Trigonal Ba2RuFeO6 from first principles

The starting structure is that of Ba2IrInO6 (P-3m1), with In replaced by Fe, and Ir replaced by Ru.

Method
VASP relaxed the atoms and the lattice in PBE+U, with PBE PAW potentials (O, Fe_pv, Ru_pv, Ba_sv_GW), a 520 eV cutoff, Gaussian smearing of 0.05 eV, U = 5.3 eV on Fe d and 5×5×2 k-points along the computed cell's own vectors. r2SCAN was run once at that geometry, with no U, from the same starting spins. The spins are collinear and spin–orbit coupling is left out, so no moment has an orbital part. An atom's moment is the part within a sphere round it, so the atoms' moments needn't add up to the cell's. In a test, such moments on V to Ni lay typically 0.2 to 0.4 μB from measured ordered moments. In a test, a search of spin orders like the one below ended with antiparallel spins for three in four known antiferromagnets, and with parallel ones for seven in eight ferromagnets.

Computing times, on virtual CPUs of a shared Intel Xeon server
Method | k-points | Work | Runs | Total CPU time
PBE+U (VASP) | 5×5×2 | 1 cell of 30 atoms, relaxed | 7 | 7 h
r2SCAN (VASP) | 5×5×2 | 1 cell of 30 atoms, fixed geometry | 1 | 2.2 h
A total includes any relaxation, mostly from another method's geometry, and further runs for band edges, spin states, other properties or references, whose cells and meshes can differ.

The PBE+U formation energy is against the pure elements, each relaxed by the same method but with no U on Fe. It includes the fitted corrections of Wang et al. (2021) that the Materials Project uses: −0.687 eV for each O and −2.256 eV for each Fe. In a test on known compounds, such values lay typically 0.05 eV per atom from measured enthalpies, and over 0.18 in one case of ten. It doesn't show whether the crystal is stable against other compounds.

Structure
The crystal is trigonal (P-3m1). Its 30-atom cell in JSON:
{"lattice_angstrom": [[5.7763, 0.0, 0.0], [-2.8881, 5.0024, 0.0], [0.0, 0.0, 14.1708]], "species": ["O", "O", "O", "O", "O", "O", "O", "O", "O", "O", "O", "O", "O", "O", "O", "O", "O", "O", "Fe", "Fe", "Fe", "Ru", "Ru", "Ru", "Ba", "Ba", "Ba", "Ba", "Ba", "Ba"], "fractional": [[0.8317, 0.6634, 0.0824], [0.8383, 0.6767, 0.4207], [0.515, 0.0299, 0.2478], [0.9701, 0.485, 0.2478], [0.6767, 0.8383, 0.5793], [0.3233, 0.1617, 0.4207], [0.1617, 0.8383, 0.5793], [0.1617, 0.3233, 0.5793], [0.3366, 0.1683, 0.0824], [0.8383, 0.1617, 0.4207], [0.8317, 0.1683, 0.0824], [0.1683, 0.3366, 0.9176], [0.1683, 0.8317, 0.9176], [0.515, 0.485, 0.2478], [0.6634, 0.8317, 0.9176], [0.0299, 0.515, 0.7522], [0.485, 0.9701, 0.7522], [0.485, 0.515, 0.7522], [0.6667, 0.3333, 0.3488], [0.3333, 0.6667, 0.6512], [0.0, 0.0, 0.0], [0.0, 0.0, 0.5], [0.6667, 0.3333, 0.1579], [0.3333, 0.6667, 0.8421], [0.3333, 0.6667, 0.4034], [0.6667, 0.3333, 0.9089], [0.0, 0.0, 0.248], [0.0, 0.0, 0.752], [0.6667, 0.3333, 0.5966], [0.3333, 0.6667, 0.0911]]}

Spin moments in μB, in the same order of atoms:
PBE+U: −0.10 −0.04 0.01 0.01 −0.04 −0.04 −0.04 −0.04 −0.10 −0.04 −0.10 −0.10 −0.10 0.01 −0.10 0.01 0.01 0.01 4.19 4.19 4.24 −1.73 −1.79 −1.79 −0.01 0.00 −0.01 −0.01 −0.01 0.00
r2SCAN: −0.07 −0.01 0.05 0.05 −0.01 −0.01 −0.01 −0.01 −0.07 −0.01 −0.07 −0.07 −0.07 0.05 −0.07 0.05 0.05 0.05 3.98 3.98 4.04 −1.79 −1.88 −1.88 −0.01 0.00 −0.01 −0.01 −0.01 0.00

Results
Net spin moment of the 30-atom cell: PBE+U gives 6.00 μB, r2SCAN gives 6.00 μB
Formation energy: PBE+U gives −2.328 eV/atom
Volume: PBE+U gives 13.65 Å³ per atom

In PBE+U the state given has antiparallel spins that don't cancel, and a gap at the computed k-points. Its spins started with sizes of 5 μB on Fe and 2 μB on Ru. The crystal was first relaxed from a start with parallel spins, and two other patterns of signs were then tried at that geometry. The lower lay 86 meV per atom of Fe or Ru below the first state, so it was relaxed in its turn and is the one given. The first had parallel spins, with a net moment of 23.95 μB for this cell. An order that wasn't tried may lie lower. The relaxation kept the symmetry of the atoms and their starting spins. Any distortions of under 0.02 Å were then averaged out.